Relaxed structures: Zr2Ta5C7

In Zr2Ta5C7, one Ta atom in 10 (site 1 of 3) was replaced by V, Hf or W. All runs used one cell of 28 atoms, in which the atoms and the lattice relaxed.

Zr2Ta5C7 (P-1), relaxed in PBEsol:
{"group": "P-1", "cell": {"a": 3.177, "b": 5.51, "c": 9.546, "alpha": 95.45, "beta": 90.01, "gamma": 106.74}, "sites": [["C", "1f", 0.5, 0, 0.5], ["C", "2i", 0.0774, 0.1549, 0.7886], ["C", "2i", 0.219, 0.4378, 0.3598], ["C", "2i", 0.3566, 0.7129, 0.9336], ["Ta", "1a", 0, 0, 0], ["Ta", "2i", 0.1421, 0.2843, 0.5707], ["Ta", "2i", 0.2842, 0.5682, 0.1424], ["Zr", "2i", 0.4288, 0.8576, 0.7161]]}

V substituting for Ta (site 1 of 3) in Zr2Ta5C7 (P-1), 1 in 10, relaxed in PBEsol:
28
Lattice="-5.26 1.5836 0.0009 -0.0005 6.3327 0.0008 0.9573 3.1651 -9.4617" pbc="T T T"
C -2.87 6.316 -8.842
C -2.873 9.516 -8.843
Ta -1.461 4.741 -8.136
Ta -1.438 7.925 -8.123
C -0.061 3.162 -7.488
C -0.065 6.336 -7.469
Zr -3.835 6.324 -6.798
Zr -3.828 9.507 -6.794
C -2.348 4.749 -6.063
C -2.352 7.916 -6.056
Ta -0.947 3.169 -5.401
Ta -0.948 6.33 -5.404
C 0.479 1.583 -4.731
C 0.478 4.749 -4.73
Ta -3.355 4.752 -4.056
Ta -3.357 7.912 -4.059
C -1.951 3.165 -3.404
C -1.956 6.333 -3.397
Zr -0.475 1.574 -2.666
Zr -0.468 4.758 -2.662
C -4.238 4.745 -1.991
C -4.243 7.919 -1.972
Ta -2.865 3.156 -1.338
Ta -2.842 6.341 -1.324
C -1.431 1.566 -0.617
C -1.433 4.766 -0.618
V 0 0 0
Ta 0 3.166 0

Hf substituting for Ta (site 1 of 3) in Zr2Ta5C7 (P-1), 1 in 10, relaxed in PBEsol:
28
Lattice="-5.2933 1.592 -0.0013 0.0001 6.3683 0.0002 0.9599 3.1839 -9.5192" pbc="T T T"
C -2.855 6.39 -8.88
C -2.855 9.531 -8.878
Ta -1.46 4.779 -8.161
Ta -1.453 7.958 -8.151
C -0.072 3.187 -7.477
C -0.057 6.365 -7.502
Zr -3.849 6.37 -6.811
Zr -3.847 9.551 -6.811
C -2.359 4.776 -6.089
C -2.355 7.96 -6.099
Ta -0.959 3.184 -5.423
Ta -0.957 6.369 -5.435
C 0.48 1.592 -4.76
C 0.48 4.776 -4.76
Ta -3.377 4.775 -4.086
Ta -3.374 7.96 -4.098
C -1.979 3.185 -3.421
C -1.974 6.368 -3.431
Zr -0.486 1.593 -2.709
Zr -0.484 4.774 -2.709
C -4.277 4.779 -2.018
C -4.261 7.957 -2.043
Ta -2.88 3.186 -1.369
Ta -2.873 6.366 -1.36
C -1.478 1.613 -0.642
C -1.479 4.754 -0.641
Hf 0 0 0
Ta 0 3.184 0

W substituting for Ta (site 1 of 3) in Zr2Ta5C7 (P-1), 1 in 10, relaxed in PBEsol:
28
Lattice="-5.2668 1.5869 -0.0027 -0.0009 6.3447 -0.0001 0.9522 3.1723 -9.4787" pbc="T T T"
C -2.873 6.341 -8.853
C -2.871 9.522 -8.857
Ta -1.464 4.755 -8.138
Ta -1.456 7.937 -8.135
C -0.067 3.169 -7.487
C -0.069 6.348 -7.484
Zr -3.843 6.341 -6.799
Zr -3.838 9.522 -6.798
C -2.354 4.759 -6.077
C -2.359 7.931 -6.067
Ta -0.95 3.176 -5.415
Ta -0.953 6.344 -5.411
C 0.476 1.586 -4.739
C 0.476 4.758 -4.739
Ta -3.363 4.76 -4.07
Ta -3.366 7.928 -4.067
C -1.957 3.173 -3.415
C -1.961 6.345 -3.405
Zr -0.478 1.582 -2.683
Zr -0.472 4.763 -2.683
C -4.247 4.756 -1.998
C -4.248 7.934 -1.994
Ta -2.86 3.167 -1.346
Ta -2.851 6.348 -1.344
C -1.444 1.582 -0.624
C -1.442 4.763 -0.628
W 0 0 0
Ta 0 3.172 0
